Relaxed structures: Sc2ZnAl3

In Sc2ZnAl3, every Sc atom was replaced by Ti, Y or Zr. Each began in the structure of Sc2ZnAl3, and the atoms and the lattice relaxed within its symmetry.

Sc2ZnAl3 (P63/mmc), relaxed in vdW-DF3-opt2 (Quantum ESPRESSO):
{"group": "P6_3/mmc", "cell": {"a": 5.332, "c": 8.491}, "sites": [["Al", "6h", 0.1705, 0.3411, 0.75], ["Sc", "4f", "1/3", "2/3", 0.0697], ["Zn", "2a", 0, 0, 0]]}

Sc2ZnAl3 (P63/mmc), relaxed in LDA (GPAW):
{"group": "P6_3/mmc", "cell": {"a": 5.273, "c": 8.356}, "sites": [["Al", "6h", 0.1703, 0.3406, 0.75], ["Sc", "4f", "1/3", "2/3", 0.0697], ["Zn", "2a", 0, 0, 0]]}

Sc2ZnAl3 (P63/mmc), relaxed in r2SCAN+D3(BJ)-ATM+SOC (our DFT code):
{"group": "P6_3/mmc", "cell": {"a": 5.323, "c": 8.488}, "sites": [["Al", "6h", 0.1702, 0.3404, 0.75], ["Sc", "4f", "1/3", "2/3", 0.069], ["Zn", "2a", 0, 0, 0]]}

Ti2ZnAl3 (P63/mmc), relaxed in LDA (GPAW):
{"group": "P6_3/mmc", "cell": {"a": 5.081, "c": 7.964}, "sites": [["Al", "6h", 0.1712, 0.3425, 0.75], ["Ti", "4f", "1/3", "2/3", 0.0711], ["Zn", "2a", 0, 0, 0]]}

Ti2ZnAl3 (P63/mmc), relaxed in r2SCAN+D3(BJ)-ATM+SOC (our DFT code):
{"group": "P6_3/mmc", "cell": {"a": 5.122, "c": 8.063}, "sites": [["Al", "6h", 0.1712, 0.3424, 0.75], ["Ti", "4f", "1/3", "2/3", 0.0705], ["Zn", "2a", 0, 0, 0]]}

Ti2ZnAl3 (P63/mmc), relaxed in HSE06 (our DFT code):
{"group": "P6_3/mmc", "cell": {"a": 5.151, "c": 8.096}, "sites": [["Al", "6h", 0.1718, 0.3436, 0.75], ["Ti", "4f", "1/3", "2/3", 0.0715], ["Zn", "2a", 0, 0, 0]]}

Y2ZnAl3 (P63/mmc), relaxed in PBEsol (our DFT code):
{"group": "P6_3/mmc", "cell": {"a": 5.518, "c": 8.845}, "sites": [["Al", "6h", 0.1697, 0.3395, 0.75], ["Y", "4f", "1/3", "2/3", 0.0707], ["Zn", "2a", 0, 0, 0]]}

Y2ZnAl3 (P63/mmc), relaxed in vdW-DF3-opt2 (Quantum ESPRESSO):
{"group": "P6_3/mmc", "cell": {"a": 5.53, "c": 8.886}, "sites": [["Al", "6h", 0.17, 0.3401, 0.75], ["Y", "4f", "1/3", "2/3", 0.0708], ["Zn", "2a", 0, 0, 0]]}

Y2ZnAl3 (P63/mmc), relaxed in LDA (GPAW):
{"group": "P6_3/mmc", "cell": {"a": 5.468, "c": 8.72}, "sites": [["Al", "6h", 0.1699, 0.3397, 0.75], ["Y", "4f", "1/3", "2/3", 0.0707], ["Zn", "2a", 0, 0, 0]]}

Y2ZnAl3 (P63/mmc), relaxed in r2SCAN+D3(BJ)-ATM+SOC (our DFT code):
{"group": "P6_3/mmc", "cell": {"a": 5.53, "c": 8.88}, "sites": [["Al", "6h", 0.1696, 0.3392, 0.75], ["Y", "4f", "1/3", "2/3", 0.0705], ["Zn", "2a", 0, 0, 0]]}

Y2ZnAl3 (P63/mmc), relaxed in HSE06 (our DFT code):
{"group": "P6_3/mmc", "cell": {"a": 5.571, "c": 8.972}, "sites": [["Al", "6h", 0.1702, 0.3403, 0.75], ["Y", "4f", "1/3", "2/3", 0.0712], ["Zn", "2a", 0, 0, 0]]}

Zr2ZnAl3 (P63/mmc), relaxed in r2SCAN (our DFT code):
{"group": "P6_3/mmc", "cell": {"a": 5.297, "c": 8.541}, "sites": [["Al", "6h", 0.1704, 0.3408, 0.75], ["Zn", "2a", 0, 0, 0], ["Zr", "4f", "1/3", "2/3", 0.0683]]}

Zr2ZnAl3 (P63/mmc), relaxed in PBEsol (our DFT code):
{"group": "P6_3/mmc", "cell": {"a": 5.27, "c": 8.48}, "sites": [["Al", "6h", 0.1705, 0.3409, 0.75], ["Zn", "2a", 0, 0, 0], ["Zr", "4f", "1/3", "2/3", 0.0685]]}

Zr2ZnAl3 (P63/mmc), relaxed in LDA (GPAW):
{"group": "P6_3/mmc", "cell": {"a": 5.224, "c": 8.389}, "sites": [["Al", "6h", 0.1704, 0.3408, 0.75], ["Zn", "2a", 0, 0, 0], ["Zr", "4f", "1/3", "2/3", 0.0686]]}

Zr2ZnAl3 (P63/mmc), relaxed in r2SCAN+D3(BJ)-ATM+SOC (our DFT code):
{"group": "P6_3/mmc", "cell": {"a": 5.278, "c": 8.509}, "sites": [["Al", "6h", 0.1704, 0.3408, 0.75], ["Zn", "2a", 0, 0, 0], ["Zr", "4f", "1/3", "2/3", 0.0683]]}

Zr2ZnAl3 (P63/mmc), relaxed in HSE06 (our DFT code):
{"group": "P6_3/mmc", "cell": {"a": 5.3, "c": 8.568}, "sites": [["Al", "6h", 0.1709, 0.3417, 0.75], ["Zn", "2a", 0, 0, 0], ["Zr", "4f", "1/3", "2/3", 0.0688]]}

Ti2ZnAl3 (P63/mmc), held on the lattice of Sc2ZnAl3, relaxed in r2SCAN (our DFT code):
{"group": "P6_3/mmc", "cell": {"a": 5.345, "c": 8.528}, "sites": [["Al", "6h", 0.171, 0.342, 0.75], ["Ti", "4f", "1/3", "2/3", 0.0724], ["Zn", "2a", 0, 0, 0]]}

Ti2ZnAl3 (P63/mmc), held on the lattice of Sc2ZnAl3, relaxed in PBEsol (our DFT code):
{"group": "P6_3/mmc", "cell": {"a": 5.324, "c": 8.468}, "sites": [["Al", "6h", 0.171, 0.3421, 0.75], ["Ti", "4f", "1/3", "2/3", 0.0729], ["Zn", "2a", 0, 0, 0]]}

Ti2ZnAl3 (P63/mmc), held on the lattice of Sc2ZnAl3, relaxed in LDA (GPAW):
{"group": "P6_3/mmc", "cell": {"a": 5.273, "c": 8.356}, "sites": [["Al", "6h", 0.171, 0.342, 0.75], ["Ti", "4f", "1/3", "2/3", 0.0728], ["Zn", "2a", 0, 0, 0]]}

Ti2ZnAl3 (P63/mmc), held on the lattice of Sc2ZnAl3, relaxed in r2SCAN+D3(BJ)-ATM+SOC (our DFT code):
{"group": "P6_3/mmc", "cell": {"a": 5.323, "c": 8.488}, "sites": [["Al", "6h", 0.171, 0.342, 0.75], ["Ti", "4f", "1/3", "2/3", 0.0721], ["Zn", "2a", 0, 0, 0]]}

Ti2ZnAl3 (P63/mmc), held on the lattice of Sc2ZnAl3, relaxed in HSE06 (our DFT code):
{"group": "P6_3/mmc", "cell": {"a": 5.363, "c": 8.587}, "sites": [["Al", "6h", 0.1715, 0.343, 0.75], ["Ti", "4f", "1/3", "2/3", 0.0749], ["Zn", "2a", 0, 0, 0]]}
